Relaxed structures: Al2SeS

Biaxial strain was applied to Al2SeS in the (0001) plane. Positive strain is tensile. The atoms and the rest of the lattice relaxed, so that the only stress is the imposed one.

Al2SeS (R3m), relaxed in r2SCAN+rVV10 (VASP):
{"group": "R3m", "cell": {"a": 3.653, "c": 48.42}, "sites": [["Al", "3a", 0, 0, 0.0014], ["Al", "3a", 0, 0, 0.0547], ["Al", "3a", 0, 0, 0.5014], ["Al", "3a", 0, 0, 0.5547], ["S", "3a", 0, 0, 0.814], ["S", "3a", 0, 0, 0.9087], ["Se", "3a", 0, 0, 0.3102], ["Se", "3a", 0, 0, 0.4125]]}

Al2SeS (R3m), relaxed in PBE+D4 (CP2K):
{"group": "R3m", "cell": {"a": 3.638, "c": 47.562}, "sites": [["Al", "3a", 0, 0, 0.0011], ["Al", "3a", 0, 0, 0.0549], ["Al", "3a", 0, 0, 0.5011], ["Al", "3a", 0, 0, 0.5551], ["S", "3a", 0, 0, 0.8128], ["S", "3a", 0, 0, 0.9101], ["Se", "3a", 0, 0, 0.3088], ["Se", "3a", 0, 0, 0.4139]]}

Al2SeS (R3m), -1.2% biaxial strain in the (0001) plane, relaxed in PBE+D3(BJ) (VASP):
{"group": "R3m", "cell": {"a": 3.593, "c": 48.259}, "sites": [["Al", "3a", 0, 0, 0.0014], ["Al", "3a", 0, 0, 0.0546], ["Al", "3a", 0, 0, 0.5014], ["Al", "3a", 0, 0, 0.5547], ["S", "3a", 0, 0, 0.8131], ["S", "3a", 0, 0, 0.9098], ["Se", "3a", 0, 0, 0.3091], ["Se", "3a", 0, 0, 0.4136]]}

Al2SeS (R3m), -1.2% biaxial strain in the (0001) plane, relaxed in PBE+D4 (CP2K):
{"group": "R3m", "cell": {"a": 3.594, "c": 47.887}, "sites": [["Al", "3a", 0, 0, 0.4451], ["Al", "3a", 0, 0, 0.4987], ["Al", "3a", 0, 0, 0.9453], ["Al", "3a", 0, 0, 0.9988], ["S", "3a", 0, 0, 0.0898], ["S", "3a", 0, 0, 0.1873], ["Se", "3a", 0, 0, 0.5861], ["Se", "3a", 0, 0, 0.6913]]}

Al2SeS (R3m), +1.2% biaxial strain in the (0001) plane, relaxed in PBE+D3(BJ) (VASP):
{"group": "R3m", "cell": {"a": 3.68, "c": 47.649}, "sites": [["Al", "3a", 0, 0, 0.445], ["Al", "3a", 0, 0, 0.4989], ["Al", "3a", 0, 0, 0.945], ["Al", "3a", 0, 0, 0.9988], ["S", "3a", 0, 0, 0.0906], ["S", "3a", 0, 0, 0.1866], ["Se", "3a", 0, 0, 0.5866], ["Se", "3a", 0, 0, 0.6906]]}

Al2SeS (R3m), +1.2% biaxial strain in the (0001) plane, relaxed in r2SCAN+rVV10 (VASP):
{"group": "R3m", "cell": {"a": 3.697, "c": 48.08}, "sites": [["Al", "3a", 0, 0, 0.4451], ["Al", "3a", 0, 0, 0.4988], ["Al", "3a", 0, 0, 0.9452], ["Al", "3a", 0, 0, 0.9988], ["S", "3a", 0, 0, 0.0914], ["S", "3a", 0, 0, 0.1858], ["Se", "3a", 0, 0, 0.5876], ["Se", "3a", 0, 0, 0.6897]]}

Al2SeS (R3m), +1.2% biaxial strain in the (0001) plane, relaxed in PBE+D4 (CP2K):
{"group": "R3m", "cell": {"a": 3.681, "c": 47.224}, "sites": [["Al", "3a", 0, 0, 0.4448], ["Al", "3a", 0, 0, 0.4991], ["Al", "3a", 0, 0, 0.9449], ["Al", "3a", 0, 0, 0.9991], ["S", "3a", 0, 0, 0.0901], ["S", "3a", 0, 0, 0.1871], ["Se", "3a", 0, 0, 0.5861], ["Se", "3a", 0, 0, 0.6912]]}

Al2SeS (R3m), +2.4% biaxial strain in the (0001) plane, relaxed in PBE+D3(BJ) (VASP):
{"group": "R3m", "cell": {"a": 3.724, "c": 47.303}, "sites": [["Al", "3a", 0, 0, 0.4449], ["Al", "3a", 0, 0, 0.4991], ["Al", "3a", 0, 0, 0.9448], ["Al", "3a", 0, 0, 0.999], ["S", "3a", 0, 0, 0.0908], ["S", "3a", 0, 0, 0.1865], ["Se", "3a", 0, 0, 0.5867], ["Se", "3a", 0, 0, 0.6905]]}

Al2SeS (R3m), +2.4% biaxial strain in the (0001) plane, relaxed in r2SCAN+rVV10 (VASP):
{"group": "R3m", "cell": {"a": 3.74, "c": 47.742}, "sites": [["Al", "3a", 0, 0, 0.001], ["Al", "3a", 0, 0, 0.055], ["Al", "3a", 0, 0, 0.501], ["Al", "3a", 0, 0, 0.555], ["S", "3a", 0, 0, 0.8143], ["S", "3a", 0, 0, 0.9084], ["Se", "3a", 0, 0, 0.3104], ["Se", "3a", 0, 0, 0.4124]]}

Al2SeS (R3m), +2.4% biaxial strain in the (0001) plane, relaxed in PBE+D4 (CP2K):
{"group": "R3m", "cell": {"a": 3.725, "c": 46.878}, "sites": [["Al", "3a", 0, 0, 0.4446], ["Al", "3a", 0, 0, 0.4993], ["Al", "3a", 0, 0, 0.9447], ["Al", "3a", 0, 0, 0.9993], ["S", "3a", 0, 0, 0.0902], ["S", "3a", 0, 0, 0.187], ["Se", "3a", 0, 0, 0.5862], ["Se", "3a", 0, 0, 0.6911]]}

Al2SeS (R3m), +2.4% biaxial strain in the (0001) plane, other dimensions held, relaxed in PBE+D3(BJ) (VASP):
{"group": "R3m", "cell": {"a": 3.724, "c": 47.958}, "sites": [["Al", "3a", 0, 0, 0.4452], ["Al", "3a", 0, 0, 0.4988], ["Al", "3a", 0, 0, 0.9451], ["Al", "3a", 0, 0, 0.9987], ["S", "3a", 0, 0, 0.0913], ["S", "3a", 0, 0, 0.186], ["Se", "3a", 0, 0, 0.5872], ["Se", "3a", 0, 0, 0.6899]]}

Al2SeS (R3m), +2.4% biaxial strain in the (0001) plane, other dimensions held, relaxed in r2SCAN+rVV10 (VASP):
{"group": "R3m", "cell": {"a": 3.74, "c": 48.412}, "sites": [["Al", "3a", 0, 0, 0.0014], ["Al", "3a", 0, 0, 0.0547], ["Al", "3a", 0, 0, 0.5013], ["Al", "3a", 0, 0, 0.5547], ["S", "3a", 0, 0, 0.8149], ["S", "3a", 0, 0, 0.9079], ["Se", "3a", 0, 0, 0.311], ["Se", "3a", 0, 0, 0.4118]]}

Al2SeS (R3m), +2.4% biaxial strain in the (0001) plane, other dimensions held, relaxed in PBE+D4 (CP2K):
{"group": "R3m", "cell": {"a": 3.725, "c": 47.562}, "sites": [["Al", "3a", 0, 0, 0.445], ["Al", "3a", 0, 0, 0.499], ["Al", "3a", 0, 0, 0.945], ["Al", "3a", 0, 0, 0.9989], ["S", "3a", 0, 0, 0.0908], ["S", "3a", 0, 0, 0.1864], ["Se", "3a", 0, 0, 0.5867], ["Se", "3a", 0, 0, 0.6905]]}
